Relaxed structures: ZrSeTe

In a sheet of ZrSeTe, every Zr atom was replaced by Ti, W or Re. Each began in the structure of ZrSeTe, and the atoms and the in-plane lattice relaxed within its symmetry.

A sheet of ZrSeTe, relaxed in LDA (GPAW):
3
Lattice="3.6983 0 0 -1.8492 3.2028 0 0 0 16.5858" pbc="T T F"
Te 1.849 1.068 6.51
Zr 0 2.135 8.473
Se 1.849 1.068 10.022

A sheet of TiSeTe, relaxed in r2SCAN (VASP):
3
Lattice="3.6324 0 0 -1.8162 3.1457 0 0 0 16.3846" pbc="T T F"
Te 1.816 1.049 6.514
Ti 0 2.097 8.397
Se 1.816 1.049 9.861

A sheet of TiSeTe, relaxed in LDA (GPAW):
3
Lattice="3.4902 0 0 -1.7451 3.0226 0 0 0 16.3846" pbc="T T F"
Te 1.745 1.008 6.494
Ti 0 2.015 8.404
Se 1.745 1.008 9.875

A sheet of ReSeTe, unstable to distortion according to a learned potential, relaxed in r2SCAN (VASP):
3
Lattice="3.5723 0 0 -1.7861 3.0937 0 0 0 16.4162" pbc="T T F"
Te 1.786 1.031 6.647
Re 0 2.062 8.354
Se 1.786 1.031 9.82

A sheet of ReSeTe, unstable to distortion according to a learned potential, relaxed in LDA (GPAW):
3
Lattice="3.4691 0 0 -1.7346 3.0044 0 0 0 16.4162" pbc="T T F"
Te 1.735 1.001 6.625
Re 0 2.003 8.363
Se 1.735 1.001 9.833

A sheet of WSeTe, held on the lattice of ZrSeTe, relaxed in r2SCAN (VASP):
3
Lattice="3.8284 0 0 -1.9142 3.3155 0 0 0 16.5858" pbc="T T F"
Te 1.914 1.105 6.691
W 0 2.21 8.413
Se 1.914 1.105 9.903

A sheet of WSeTe, held on the lattice of ZrSeTe, relaxed in PBEsol (VASP):
3
Lattice="3.7515 0 0 -1.8757 3.2489 0 0 0 16.5858" pbc="T T F"
Te 1.876 1.083 6.678
W 0 2.166 8.414
Se 1.876 1.083 9.913

A sheet of WSeTe, held on the lattice of ZrSeTe, relaxed in LDA (GPAW):
3
Lattice="3.7002 0 0 -1.8501 3.2045 0 0 0 16.5858" pbc="T T F"
Te 1.85 1.068 6.688
W 0 2.136 8.414
Se 1.85 1.068 9.904
